Sn4Se3S3 (P2/m)

Sn4Se3S3 was derived from Sn2Se3 (R-3m) by replacing 50% of the Se by S in an ordered pattern.

How was it computed?
Our DFT code relaxed the cell in r2SCAN+D3(BJ), with our DFT code's soft PAW datasets, plane waves to 500 eV, Gaussian smearing of 0.1 eV. A copy was also relaxed with the hybrid HSE06+D3(BJ) (our DFT code) and rVV10 (our DFT code).

Computing times, on virtual CPUs of a shared AMD EPYC server
Method | k-points | One run
r2SCAN+D3(BJ) (our DFT code) | 11×6×5 | 3.1 min on 1 CPU
rVV10 (our DFT code) | 11×6×5 | 94 s on 1 CPU
r2SCAN (our DFT code) | 11×6×5 | 1.8 min on 1 CPU
HSE12s (our DFT code) | 10×6×5 | 95 s on 12 CPUs
HSE06+D3(BJ) (our DFT code) | 10×6×5 | 1.9 min on 12 CPUs
One run is the wall time to compute the 10-atom cell from scratch, at fixed geometry with those k-points, plus any analysis of its bands, orbitals and charges, which differs between methods.

The formation energy's elemental references include the S8 molecule. HSE06+D3(BJ) (our DFT code): In tests on layered crystals, this functional made a layer's own lattice about 1% too small, and put the layers about 3% too close. HSE06+D3(BJ) tends to make a metal's bands too wide and its moments too large, so a GGA is often nearer to measurement. The density of states is a broadened average over interpolated bands, and can be 20% or more from the value at the Fermi level itself.

What does the calculation predict?
Property | r2SCAN+D3(BJ) | HSE06+D3(BJ) | rVV10
Formation energy (eV/atom) | −0.465 | −0.472 | −0.432
Volume per atom (Å³) | 24.55 | 23.22 | 25.59
Density of states within 0.4 eV of E_F (states/eV per atom) | 0.36 | 0.28 | 0.47

It has no band gap in r2SCAN+D3(BJ), and the states at the Fermi level are mainly Sn s, Se p and S p. It has none in HSE12s or HSE06+D3(BJ) either.

What is known of its stability?
At 0 K, r2SCAN+D3(BJ) finds no imaginary vibration at the zone centre, though BEEF-vdW in the program VASP finds it unstable, with imaginary vibration at the zone centre (down to 57i cm⁻¹). Its r2SCAN+D3(BJ) energy of mixing from Sn2Se3 and Sn2S3 in the R-3m structure is +8 meV/atom.

Where are the atoms?
The crystal is monoclinic (P2/m). Its primitive cell in extended XYZ format, in Å:
10
Lattice="-1.9592 -3.3934 0 -5.8778 3.3936 -0.0493 1.9043 -1.0995 -9.2149" pbc="T T T"
Se 0 0 0
Se -3.903 2.253 -3.314
Se -0.07 0.041 -5.95
S -3.918 0 -0.025
S -1.966 -1.127 -3.072
S -3.967 0.028 -6.192
Sn -0.052 -2.232 -7.433
Sn -2.002 1.156 -7.526
Sn -5.881 1.133 -1.831
Sn -1.972 1.138 -1.738